Relaxed structures: Nb3Rh

The amount of Au in Nb3Rh was varied, by putting it in place of one Rh atom in cells of 64, 32 and 16 atoms. In each cell the atoms and the lattice relaxed.

Nb3Rh (Pm-3n), relaxed in HISS:
{"group": "Pm-3n", "cell": {"a": 5.119}, "sites": [["Nb", "6c", 0, 0.5, 0.25], ["Rh", "2a", 0, 0, 0]]}

Au substituting for Rh in Nb3Rh (Pm-3n), 6.25% Au, relaxed in r2SCAN:
{"group": "Pm-3", "cell": {"a": 10.304}, "sites": [["Au", "1a", 0, 0, 0], ["Nb", "12j", 0, 0.2502, 0.3751], ["Nb", "12j", 0, 0.2533, 0.1261], ["Nb", "12k", 0.1252, 0.5, 0.2501], ["Nb", "12k", 0.25, 0.3753, 0.5], ["Rh", "1b", 0.5, 0.5, 0.5], ["Rh", "3c", 0, 0.5, 0.5], ["Rh", "3d", 0, 0, 0.5], ["Rh", "8i", 0.2499, 0.2499, 0.2499]]}

Au substituting for Rh in Nb3Rh (Pm-3n), 6.25% Au, relaxed in PBEsol:
{"group": "Pm-3", "cell": {"a": 10.225}, "sites": [["Au", "1a", 0, 0, 0], ["Nb", "12j", 0, 0.2501, 0.3751], ["Nb", "12j", 0, 0.2533, 0.1261], ["Nb", "12k", 0.1251, 0.5, 0.2501], ["Nb", "12k", 0.25, 0.3752, 0.5], ["Rh", "1b", 0.5, 0.5, 0.5], ["Rh", "3c", 0, 0.5, 0.5], ["Rh", "3d", 0, 0, 0.5], ["Rh", "8i", 0.2498, 0.2498, 0.2498]]}

Au substituting for Rh in Nb3Rh (Pm-3n), 6.25% Au, relaxed in HISS:
{"group": "Pm-3", "cell": {"a": 10.243}, "sites": [["Au", "1a", 0, 0, 0], ["Nb", "12j", 0, 0.2504, 0.375], ["Nb", "12j", 0, 0.2538, 0.1259], ["Nb", "12k", 0.1253, 0.5, 0.2503], ["Nb", "12k", 0.2499, 0.3753, 0.5], ["Rh", "1b", 0.5, 0.5, 0.5], ["Rh", "3c", 0, 0.5, 0.5], ["Rh", "3d", 0, 0, 0.5], ["Rh", "8i", 0.2498, 0.2498, 0.2498]]}

Au substituting for Rh in Nb3Rh (Pm-3n), 6.25% Au, relaxed in HSE06:
{"group": "Pm-3", "cell": {"a": 10.258}, "sites": [["Au", "1a", 0, 0, 0], ["Nb", "12j", 0, 0.2503, 0.3751], ["Nb", "12j", 0, 0.2536, 0.126], ["Nb", "12k", 0.1252, 0.5, 0.2502], ["Nb", "12k", 0.25, 0.3753, 0.5], ["Rh", "1b", 0.5, 0.5, 0.5], ["Rh", "3c", 0, 0.5, 0.5], ["Rh", "3d", 0, 0, 0.5], ["Rh", "8i", 0.2499, 0.2499, 0.2499]]}

Au substituting for Rh in Nb3Rh (Pm-3n), 12.5% Au, relaxed in r2SCAN:
{"group": "Im-3", "cell": {"a": 10.315}, "sites": [["Au", "2a", 0, 0, 0], ["Nb", "24g", 0, 0.2501, 0.375], ["Nb", "24g", 0, 0.2532, 0.1258], ["Rh", "6b", 0, 0, 0.5], ["Rh", "8c", 0.25, 0.25, 0.25]]}

Au substituting for Rh in Nb3Rh (Pm-3n), 12.5% Au, relaxed in PBEsol:
{"group": "Im-3", "cell": {"a": 10.235}, "sites": [["Au", "2a", 0, 0, 0], ["Nb", "24g", 0, 0.25, 0.375], ["Nb", "24g", 0, 0.2532, 0.1259], ["Rh", "6b", 0, 0, 0.5], ["Rh", "8c", 0.25, 0.25, 0.25]]}

Au substituting for Rh in Nb3Rh (Pm-3n), 12.5% Au, relaxed in HISS:
{"group": "Im-3", "cell": {"a": 10.257}, "sites": [["Au", "2a", 0, 0, 0], ["Nb", "24g", 0, 0.2502, 0.3749], ["Nb", "24g", 0, 0.2535, 0.1257], ["Rh", "6b", 0, 0, 0.5], ["Rh", "8c", 0.25, 0.25, 0.25]]}

Au substituting for Rh in Nb3Rh (Pm-3n), 12.5% Au, relaxed in HSE06:
{"group": "Im-3", "cell": {"a": 10.271}, "sites": [["Au", "2a", 0, 0, 0], ["Nb", "24g", 0, 0.2502, 0.375], ["Nb", "24g", 0, 0.2534, 0.1257], ["Rh", "6b", 0, 0, 0.5], ["Rh", "8c", 0.25, 0.25, 0.25]]}

Au substituting for Rh in Nb3Rh (Pm-3n), 25% Au, relaxed in r2SCAN:
{"group": "Fm-3", "cell": {"a": 10.332}, "sites": [["Au", "4a", 0, 0, 0], ["Nb", "48h", 0, 0.2467, 0.3742], ["Rh", "4b", 0, 0, 0.5], ["Rh", "8c", 0.25, 0.25, 0.25]]}

Au substituting for Rh in Nb3Rh (Pm-3n), 25% Au, relaxed in PBEsol:
{"group": "Fm-3", "cell": {"a": 10.252}, "sites": [["Au", "4a", 0, 0, 0], ["Nb", "48h", 0, 0.2468, 0.3741], ["Rh", "4b", 0, 0, 0.5], ["Rh", "8c", 0.25, 0.25, 0.25]]}

Au substituting for Rh in Nb3Rh (Pm-3n), 25% Au, relaxed in HISS:
{"group": "Fm-3", "cell": {"a": 10.277}, "sites": [["Au", "4a", 0, 0, 0], ["Nb", "48h", 0, 0.2467, 0.3743], ["Rh", "4b", 0, 0, 0.5], ["Rh", "8c", 0.25, 0.25, 0.25]]}

Au substituting for Rh in Nb3Rh (Pm-3n), 25% Au, relaxed in HSE06:
{"group": "Fm-3", "cell": {"a": 10.289}, "sites": [["Au", "4a", 0, 0, 0], ["Nb", "48h", 0, 0.2465, 0.3743], ["Rh", "4b", 0, 0, 0.5], ["Rh", "8c", 0.25, 0.25, 0.25]]}
